Relaxed structures: Si2GeSn

One point defect at a time was put into strained Si2GeSn: Ge vacancy; Ge-on-Sn antisite. The perfect cell has 32 atoms. Its lattice was held, and the atoms relaxed.

Si2GeSn (Pmm2), under -2.4% of biaxial strain in the (001) plane ({001} on the underlying tetragonal axes), relaxed in PBE (VASP):
{"group": "Pmm2", "cell": {"a": 3.997, "b": 4.023, "c": 5.962}, "sites": [["Ge", "1c", 0.5, 0, 0.2241], ["Si", "1b", 0, 0.5, 0.7748], ["Si", "1d", 0.5, 0.5, 0.9948], ["Sn", "1a", 0, 0, 0.5063]]}

A neutral Ge vacancy in Si2GeSn (Pmm2), under -2.4% of biaxial strain in the (001) plane ({001} on the underlying tetragonal axes), 32-atom cell, relaxed in PBE (VASP):
{"group": "Fmm2", "cell": {"a": 15.989, "b": 16.09, "c": 11.924}, "sites": [["Ge", "4a", 0, 0, 0.2599], ["Ge", "8b", 0.25, 0.25, 0.2635], ["Ge", "8c", 0, 0.2394, 0.7665], ["Ge", "8d", 0.2329, 0, 0.7616], ["Si", "8c", 0, 0.1082, 0.8751], ["Si", "8c", 0, 0.1286, 0.3733], ["Si", "16e", 0.1223, 0.1247, 0.9885], ["Si", "16e", 0.1243, 0.1222, 0.4847], ["Si", "16e", 0.2471, 0.1243, 0.8791], ["Sn", "8d", 0.0944, 0, 0.6262], ["Sn", "8d", 0.134, 0, 0.1248], ["Sn", "16e", 0.1237, 0.2475, 0.6214]]}

A neutral Ge-on-Sn antisite in Si2GeSn (Pmm2), under -2.4% of biaxial strain in the (001) plane ({001} on the underlying tetragonal axes), 32-atom cell, relaxed in PBE (VASP):
{"group": "Fmm2", "cell": {"a": 15.989, "b": 16.09, "c": 11.924}, "sites": [["Ge", "4a", 0, 0, 0.7466], ["Ge", "8d", 0.1193, 0, 0.88], ["Ge", "8d", 0.1257, 0, 0.3885], ["Ge", "16e", 0.1243, 0.2488, 0.3892], ["Si", "8c", 0, 0.1187, 0.6204], ["Si", "8c", 0, 0.1256, 0.1121], ["Si", "16e", 0.1238, 0.1243, 0.9998], ["Si", "16e", 0.1242, 0.1236, 0.5054], ["Si", "16e", 0.2489, 0.1245, 0.1115], ["Sn", "4a", 0, 0, 0.2471], ["Sn", "8b", 0.25, 0.25, 0.2471], ["Sn", "8c", 0, 0.2488, 0.7468], ["Sn", "8d", 0.2492, 0, 0.7465]]}
